Relaxed structures: SrIr2In2

Films of SrIr2In2 with (100) faces were cut to different thicknesses. Each has the bulk's composition, and bare surfaces. Indices refer to the conventional cell of the ordered crystal (I4/mmm). The in-plane lattice was held at the bulk's, and all atoms relaxed.

The (100) surface of SrIr2In2 (I4/mmm), 4.5 Å film, relaxed in r2SCAN:
10
Lattice="11.0721 0 0 0 4.5051 0 0 0 15.2384" pbc="T T F"
In 2.543 0 6.388
In 8.529 0 6.388
Sr 5.536 2.253 6.566
Ir 1.196 2.253 6.803
Ir 9.876 2.253 6.803
Ir 4.34 0 8.436
Ir 6.732 0 8.436
Sr 0 0 8.673
In 2.993 2.253 8.85
In 8.079 2.253 8.85

The (100) surface of SrIr2In2 (I4/mmm), 4.5 Å film, relaxed in PBEsol:
10
Lattice="11.0147 0 0 0 4.4742 0 0 0 15.2384" pbc="T T F"
In 2.538 0 6.39
In 8.477 0 6.39
Sr 5.507 2.237 6.603
Ir 1.192 2.237 6.803
Ir 9.822 2.237 6.803
Ir 4.315 0 8.435
Ir 6.7 0 8.435
Sr 0 0 8.636
In 2.97 2.237 8.848
In 8.045 2.237 8.848

The (100) surface of SrIr2In2 (I4/mmm), 6.7 Å film, relaxed in r2SCAN:
15
Lattice="11.0721 0 0 0 4.5051 0 0 0 17.4768" pbc="T T F"
In 2.581 0 6.375
In 8.491 0 6.375
Ir 1.204 2.253 6.527
Ir 9.868 2.253 6.527
Sr 5.536 2.253 6.766
Sr 0 0 8.738
Ir 4.303 0 8.738
Ir 6.769 0 8.738
In 2.662 2.253 8.738
In 8.41 2.253 8.738
Sr 5.536 2.253 10.711
Ir 1.204 2.253 10.95
Ir 9.868 2.253 10.95
In 2.581 0 11.102
In 8.491 0 11.102

The (100) surface of SrIr2In2 (I4/mmm), 6.7 Å film, relaxed in PBEsol:
15
Lattice="11.0147 0 0 0 4.4742 0 0 0 17.4768" pbc="T T F"
In 2.574 0 6.394
In 8.44 0 6.394
Ir 1.199 2.237 6.537
Ir 9.816 2.237 6.537
Sr 5.507 2.237 6.802
Sr 0 0 8.738
Ir 4.278 0 8.738
Ir 6.737 0 8.738
In 2.644 2.237 8.738
In 8.37 2.237 8.738
Sr 5.507 2.237 10.675
Ir 1.199 2.237 10.94
Ir 9.816 2.237 10.94
In 2.574 0 11.083
In 8.44 0 11.083

The (100) surface of SrIr2In2 (I4/mmm), 9.0 Å film, relaxed in r2SCAN:
20
Lattice="11.0721 0 0 0 4.5051 0 0 0 19.7152" pbc="T T F"
In 2.563 0 6.364
In 8.509 0 6.364
Ir 1.199 2.253 6.609
Ir 9.873 2.253 6.609
Sr 5.536 2.253 6.704
Ir 4.31 0 8.613
Ir 6.762 0 8.613
Sr 0 0 8.766
In 2.722 2.253 8.772
In 8.35 2.253 8.772
In 2.814 0 10.943
In 8.258 0 10.943
Sr 5.536 2.253 10.949
Ir 1.226 2.253 11.102
Ir 9.846 2.253 11.102
Sr 0 0 13.011
Ir 4.337 0 13.107
Ir 6.735 0 13.107
In 2.973 2.253 13.351
In 8.099 2.253 13.351

The (100) surface of SrIr2In2 (I4/mmm), 9.0 Å film, relaxed in PBEsol:
20
Lattice="11.0147 0 0 0 4.4742 0 0 0 19.7152" pbc="T T F"
In 2.555 0 6.385
In 8.459 0 6.385
Ir 1.194 2.237 6.627
Ir 9.821 2.237 6.627
Sr 5.507 2.237 6.752
Ir 4.285 0 8.618
Ir 6.73 0 8.618
Sr 0 0 8.765
In 2.704 2.237 8.783
In 8.311 2.237 8.783
In 2.803 0 10.933
In 8.211 0 10.933
Sr 5.507 2.237 10.95
Ir 1.222 2.237 11.097
Ir 9.792 2.237 11.097
Sr 0 0 12.963
Ir 4.314 0 13.088
Ir 6.701 0 13.088
In 2.952 2.237 13.33
In 8.063 2.237 13.33
